Rb2AuH5 (I4mm)

This crystal was derived from Cs2AuH5 (I4mm) by replacing Cs by Rb.

How was it computed?
r2SCAN: meta-GGA DFT (our DFT code), gave the structure
HSE06: hybrid DFT (VASP), at the r2SCAN geometry
PBEsol: plane-wave DFT (our DFT code), relaxed for itself
PBEsol+SOC: plane-wave DFT (VASP), at the r2SCAN geometry

Computing times, on virtual CPUs of a shared AMD EPYC server
Method | k-points | One run
r2SCAN (our DFT code) | 5×5×5 | 34 s on 1 CPU
PBEsol (our DFT code) | 5×5×5 | 20 s on 1 CPU
PBEsol+SOC (VASP) | 5×5×5 | not given
rSCAN (Quantum ESPRESSO) | 5×5×5 | not given
MGGAC (VASP) | 5×5×5 | not given
HISS (our DFT code) | 3×3×3 | 30 s on 1 CPU
HSE06 (VASP) | 3×3×3 | not given
RPA@r2SCAN (VASP) | n/a | not given
One run is the wall time to compute the 8-atom cell from scratch, at fixed geometry with those k-points, plus any analysis of its bands, orbitals and charges, which differs between methods. The RPA's time for a cell covers about twenty starts of its program, on the primitive cell and several k-meshes, which count as one run.

Where are the atoms?
The crystal is tetragonal (I4mm). Its primitive cell in fractional coordinates:
a, b, c = 6.137, 6.137, 6.137 Å; α, β, γ = 121.97°, 121.97°, 86.62°
H 0.0244 0.0244 0
H 0.4498 0.4498 0.387
H 0.4498 0.0628 0
H 0.0628 0.0628 0.613
H 0.0628 0.4498 0
Rb 0.5 0 0.5
Rb 0 0.5 0.5
Au 0.2399 0.2399 0

What does the calculation predict?
Property | Method and value
Band gap (eV) | r2SCAN gives 1.92, HSE06 gives 2.54, PBEsol gives 1.62, PBEsol+SOC gives 1.68
Formation energy (eV/atom) | r2SCAN gives −0.212, PBEsol gives −0.196
Volume per atom (Å³) | r2SCAN gives 19.79, PBEsol gives 19.28
Mean static permittivity | r2SCAN gives 5.7, PBEsol gives 6.3
Bulk modulus (GPa) | PBEsol gives 13
Harmonic-mean electron mass (m_e) | r2SCAN gives 0.963, PBEsol gives 1.099, PBEsol+SOC gives 1.060
Long-wavelength refractive index | r2SCAN gives 1.72, PBEsol gives 1.81
Shear modulus (GPa) | PBEsol gives 7
Debye temperature from elasticity (K) | PBEsol gives 159
Highest TO phonon at Γ (cm⁻¹) | r2SCAN gives 2077, PBEsol gives 2035

In r2SCAN the gap is direct.

What is known of its stability?
At 0 K, r2SCAN finds no imaginary vibration at the zone centre. The RPA's numerical error is about 5 meV per atom in a crystal with a clear gap and 15 in one without, or at times three times that, so it doesn't resolve smaller differences. In RPA@r2SCAN (VASP), at the r2SCAN geometry, this crystal's formation energy from the elements is −0.121 eV/atom.